Relaxed structures from a DFT study of Ti on Ga's site in Ga2O3 (R-3c)

They can include metastable forms and reference structures, such as a clean host or a free molecule. Learned potentials proposed many of the starting structures, and made any amorphous part.

A periodic cell (Ga31O48Ti, atomic moments summing to 0.9 μB), relaxed in HSE06:
80
Lattice="-4.9855 -8.6352 0 -9.971 0 0 -4.9855 -2.8784 -8.9624" pbc="T T T"
Ga -14.957 -8.633 -8.662
Ga -9.972 -8.621 -8.682
Ga -12.453 -4.332 -8.671
Ga -7.486 -4.322 -8.671
O -8.979 -10.06 -7.866
O -14.182 -4.493 -7.883
O -6.784 -2.749 -7.857
O -13.994 -10.069 -7.84
O -16.687 -8.763 -7.841
O -11.7 -8.768 -7.843
O -14.197 -7.081 -7.84
O -9.211 -7.066 -7.844
O -11.477 -5.767 -7.846
O -6.498 -5.755 -7.842
O -9.22 -4.451 -7.845
O -11.715 -2.751 -7.836
Ga -12.462 -7.199 -7.024
Ga -7.476 -7.198 -7.025
Ga -9.969 -2.884 -7.023
Ti -4.977 -2.85 -7.004
Ga -17.42 -10.068 -6.411
Ga -12.484 -10.071 -6.427
Ga -14.951 -5.77 -6.436
Ga -9.969 -5.76 -6.426
O -15.697 -10.209 -5.596
O -10.758 -10.194 -5.573
O -13.222 -8.504 -5.599
O -8.242 -8.515 -5.607
O -15.937 -7.198 -5.602
O -10.951 -7.196 -5.603
O -13.217 -5.885 -5.604
O -8.23 -5.891 -5.606
O -10.723 -4.193 -5.603
O -5.733 -4.191 -5.596
O -13.412 -2.869 -5.566
O -8.457 -2.887 -5.6
Ga -14.954 -8.633 -4.778
Ga -9.976 -8.631 -4.774
Ga -12.451 -4.322 -4.774
Ga -7.475 -4.323 -4.778
Ga -12.461 -7.196 -4.183
Ga -7.476 -7.197 -4.184
Ga -9.963 -2.88 -4.179
Ga -4.975 -2.876 -4.152
O -11.484 -8.63 -3.353
O -6.496 -8.635 -3.368
O -14.196 -7.323 -3.362
O -9.212 -7.321 -3.368
O -11.704 -5.626 -3.362
O -6.719 -5.629 -3.361
O -8.987 -4.323 -3.364
O -3.999 -4.321 -3.358
O -6.716 -3.01 -3.363
O -9.211 -1.306 -3.362
O -4.226 -1.304 -3.357
O -11.692 -3.007 -3.349
Ga -9.967 -5.758 -2.539
Ga -4.982 -5.761 -2.546
Ga -7.476 -1.442 -2.542
Ga -2.485 -1.438 -2.541
Ga -14.953 -8.635 -1.942
Ga -9.973 -8.635 -1.943
Ga -12.458 -4.315 -1.94
Ga -7.475 -4.325 -1.945
O -13.217 -8.765 -1.121
O -8.242 -8.768 -1.137
O -10.727 -7.068 -1.122
O -5.746 -7.071 -1.119
O -13.439 -5.756 -1.128
O -8.455 -5.762 -1.122
O -5.736 -4.451 -1.125
O -10.722 -4.449 -1.119
O -8.226 -2.76 -1.141
O -3.25 -2.752 -1.12
O -10.951 -1.438 -1.122
O -5.964 -1.441 -1.12
Ga -12.456 -7.191 -0.307
Ga -7.491 -7.207 -0.299
Ga -9.957 -2.878 -0.305
Ga -4.984 -2.879 -0.3

A periodic cell (Ga31O48Ti, charge +1), relaxed in DD-RSH-CAM:
80
Lattice="-4.9855 -8.6352 0 -9.971 0 0 -4.9855 -2.8784 -8.9624" pbc="T T T"
Ga -14.955 -8.637 -8.664
Ga -9.99 -8.617 -8.69
Ga -12.436 -4.312 -8.69
Ga -7.482 -4.345 -8.689
O -13.955 -10.08 -7.843
O -9.047 -10.106 -7.831
O -16.702 -8.772 -7.844
O -11.713 -8.77 -7.838
O -14.202 -7.05 -7.844
O -9.219 -7.071 -7.847
O -11.481 -5.751 -7.847
O -6.481 -5.761 -7.839
O -14.194 -4.384 -7.827
O -9.203 -4.446 -7.845
O -6.666 -2.781 -7.829
O -11.71 -2.735 -7.839
Ga -12.458 -7.184 -7.018
Ga -7.489 -7.198 -7.018
Ga -9.961 -2.888 -7.018
Ti -4.982 -2.881 -7.008
Ga -17.403 -10.067 -6.412
Ga -12.49 -10.043 -6.411
Ga -14.968 -5.802 -6.41
Ga -9.968 -5.759 -6.428
O -15.69 -10.209 -5.599
O -10.732 -10.218 -5.607
O -13.228 -8.493 -5.599
O -8.239 -8.525 -5.614
O -15.948 -7.215 -5.598
O -10.953 -7.197 -5.607
O -13.226 -5.878 -5.612
O -8.23 -5.892 -5.607
O -10.725 -4.191 -5.608
O -5.727 -4.193 -5.609
O -13.451 -2.868 -5.609
O -8.442 -2.878 -5.612
Ga -14.954 -8.637 -4.76
Ga -9.967 -8.63 -4.777
Ga -12.456 -4.323 -4.776
Ga -7.482 -4.321 -4.776
Ga -12.461 -7.197 -4.182
Ga -7.477 -7.197 -4.182
Ga -9.969 -2.881 -4.182
Ga -4.984 -2.879 -4.133
O -11.475 -8.639 -3.369
O -6.495 -8.638 -3.358
O -14.198 -7.32 -3.357
O -9.208 -7.324 -3.361
O -11.709 -5.629 -3.361
O -6.72 -5.622 -3.37
O -8.987 -4.315 -3.361
O -4.003 -4.323 -3.361
O -11.708 -3.008 -3.368
O -6.722 -3.003 -3.359
O -9.21 -1.309 -3.358
O -4.221 -1.309 -3.361
Ga -9.969 -5.757 -2.541
Ga -4.992 -5.762 -2.542
Ga -7.477 -1.431 -2.541
Ga -2.482 -1.444 -2.541
Ga -9.957 -8.638 -1.951
Ga -12.467 -4.329 -1.95
Ga -7.481 -4.31 -1.95
Ga -14.953 -8.637 -1.947
O -13.215 -8.758 -1.117
O -8.22 -8.769 -1.11
O -10.711 -7.075 -1.125
O -5.751 -7.075 -1.119
O -13.451 -5.768 -1.109
O -8.464 -5.744 -1.123
O -10.735 -4.464 -1.123
O -5.744 -4.447 -1.127
O -3.247 -2.76 -1.127
O -8.239 -2.744 -1.111
O -10.942 -1.448 -1.117
O -5.96 -1.438 -1.127
Ga -12.437 -7.192 -0.32
Ga -7.492 -7.179 -0.319
Ga -9.978 -2.905 -0.319
Ga -4.982 -2.879 -0.299

A periodic cell (Ga31O48Ti, atomic moments summing to 0.9 μB), relaxed in DD-RSH-CAM:
80
Lattice="-4.9855 -8.6352 0 -9.971 0 0 -4.9855 -2.8784 -8.9624" pbc="T T T"
Ga -14.958 -8.635 -8.664
Ga -9.975 -8.62 -8.683
Ga -12.451 -4.331 -8.673
Ga -7.487 -4.325 -8.671
O -8.972 -10.053 -7.87
O -14.177 -4.501 -7.887
O -6.792 -2.747 -7.862
O -13.996 -10.07 -7.838
O -16.688 -8.759 -7.837
O -11.703 -8.763 -7.84
O -14.195 -7.084 -7.839
O -9.211 -7.066 -7.844
O -11.475 -5.768 -7.846
O -6.497 -5.759 -7.84
O -9.221 -4.449 -7.843
O -11.71 -2.75 -7.837
Ga -12.46 -7.198 -7.016
Ga -7.478 -7.195 -7.017
Ga -9.97 -2.886 -7.015
Ti -4.976 -2.85 -6.995
Ga -17.419 -10.068 -6.417
Ga -12.485 -10.071 -6.433
Ga -14.949 -5.772 -6.443
Ga -9.968 -5.761 -6.431
O -15.7 -10.207 -5.595
O -10.758 -10.191 -5.575
O -13.222 -8.507 -5.6
O -8.237 -8.516 -5.607
O -15.937 -7.197 -5.602
O -10.951 -7.195 -5.602
O -13.219 -5.887 -5.603
O -8.231 -5.889 -5.603
O -10.723 -4.197 -5.603
O -5.735 -4.196 -5.6
O -13.408 -2.869 -5.565
O -8.46 -2.883 -5.6
Ga -14.953 -8.632 -4.775
Ga -9.973 -8.631 -4.774
Ga -12.451 -4.323 -4.773
Ga -7.476 -4.32 -4.778
Ga -12.462 -7.196 -4.184
Ga -7.478 -7.196 -4.186
Ga -9.965 -2.88 -4.181
Ga -4.976 -2.875 -4.157
O -11.482 -8.632 -3.353
O -6.494 -8.635 -3.366
O -14.196 -7.32 -3.361
O -9.213 -7.319 -3.366
O -11.703 -5.626 -3.362
O -6.717 -5.628 -3.362
O -8.986 -4.323 -3.364
O -4 -4.319 -3.357
O -6.714 -3.008 -3.361
O -9.21 -1.308 -3.361
O -4.226 -1.306 -3.357
O -11.695 -3.004 -3.348
Ga -9.967 -5.757 -2.533
Ga -4.981 -5.759 -2.539
Ga -7.478 -1.443 -2.537
Ga -2.487 -1.435 -2.534
Ga -7.475 -4.327 -1.952
Ga -14.952 -8.637 -1.949
Ga -9.973 -8.637 -1.95
Ga -12.457 -4.316 -1.947
O -13.217 -8.766 -1.122
O -8.244 -8.768 -1.136
O -10.727 -7.071 -1.124
O -5.743 -7.074 -1.123
O -13.439 -5.753 -1.129
O -8.457 -5.763 -1.123
O -10.722 -4.448 -1.118
O -5.737 -4.45 -1.125
O -8.225 -2.764 -1.142
O -3.25 -2.755 -1.122
O -10.953 -1.436 -1.124
O -5.965 -1.442 -1.121
Ga -12.457 -7.192 -0.305
Ga -7.487 -7.207 -0.298
Ga -9.957 -2.876 -0.303
Ga -4.983 -2.879 -0.297

A periodic cell (Ga31O48Ti, atomic moments summing to 0.9 μB), relaxed in DD-RSH-CAM:
80
Lattice="-4.9855 -8.6352 0 -9.971 0 0 -4.9855 -2.8784 -8.9624" pbc="T T T"
Ga -14.953 -8.641 -8.667
Ga -9.962 -8.624 -8.674
Ga -12.451 -4.326 -8.677
Ga -7.489 -4.335 -8.689
O -8.94 -10.028 -7.886
O -14.159 -4.515 -7.869
O -6.747 -2.756 -7.867
O -13.972 -10.075 -7.841
O -11.699 -8.767 -7.838
O -16.672 -8.748 -7.841
O -14.192 -7.09 -7.841
O -9.207 -7.057 -7.848
O -11.47 -5.766 -7.849
O -6.493 -5.758 -7.846
O -9.212 -4.443 -7.846
O -11.701 -2.751 -7.844
Ga -12.456 -7.194 -7.019
Ga -7.474 -7.194 -7.018
Ga -9.967 -2.881 -7.02
Ti -5.014 -2.893 -6.999
Ga -17.436 -10.062 -6.447
Ga -12.481 -10.055 -6.417
Ga -14.946 -5.782 -6.437
Ga -9.967 -5.758 -6.435
O -15.709 -10.208 -5.605
O -10.75 -10.179 -5.566
O -13.225 -8.502 -5.598
O -8.235 -8.512 -5.605
O -15.938 -7.201 -5.601
O -10.951 -7.191 -5.604
O -13.213 -5.888 -5.602
O -8.234 -5.891 -5.605
O -10.727 -4.193 -5.608
O -5.74 -4.231 -5.578
O -13.442 -2.869 -5.601
O -8.451 -2.88 -5.607
Ga -14.959 -8.637 -4.778
Ga -9.971 -8.624 -4.776
Ga -12.46 -4.316 -4.781
Ga -7.479 -4.326 -4.777
Ga -12.465 -7.193 -4.183
Ga -7.478 -7.198 -4.187
Ga -9.969 -2.881 -4.189
Ga -4.991 -2.874 -4.161
O -11.485 -8.628 -3.353
O -6.496 -8.637 -3.364
O -14.2 -7.321 -3.362
O -9.214 -7.32 -3.363
O -11.703 -5.623 -3.366
O -6.723 -5.633 -3.355
O -8.99 -4.323 -3.371
O -4.002 -4.314 -3.367
O -11.703 -3.002 -3.365
O -6.722 -3.006 -3.359
O -9.215 -1.309 -3.369
O -4.227 -1.307 -3.359
Ga -9.97 -5.756 -2.535
Ga -4.981 -5.757 -2.538
Ga -7.482 -1.438 -2.538
Ga -2.489 -1.437 -2.543
Ga -12.456 -4.316 -1.956
Ga -7.475 -4.325 -1.954
Ga -14.955 -8.637 -1.949
Ga -9.974 -8.636 -1.949
O -13.219 -8.771 -1.128
O -8.238 -8.767 -1.131
O -10.729 -7.071 -1.122
O -5.743 -7.075 -1.123
O -8.458 -5.761 -1.125
O -13.44 -5.746 -1.144
O -5.739 -4.452 -1.125
O -10.721 -4.447 -1.128
O -8.227 -2.766 -1.143
O -3.25 -2.754 -1.129
O -10.949 -1.444 -1.126
O -5.963 -1.443 -1.125
Ga -12.469 -7.189 -0.304
Ga -7.483 -7.197 -0.305
Ga -9.954 -2.886 -0.302
Ga -4.985 -2.882 -0.301
